Relaxed structures: SrTiO3

In SrTiO3, a fraction x of the Ti atoms was replaced by Zr. Every composition used one cell of 20 atoms with 4 of these sites, and the atoms and the lattice relaxed.

Sr4Zr3TiO12 (Im-3m), unstable to distortion according to a learned potential, relaxed in PBE (Quantum ESPRESSO):
{"group": "Im-3m", "cell": {"a": 8.232}, "sites": [["O", "12d", 0, 0.25, 0.5], ["O", "12e", 0, 0, 0.2424], ["Sr", "8c", 0.25, 0.25, 0.25], ["Ti", "2a", 0, 0, 0], ["Zr", "6b", 0, 0, 0.5]]}
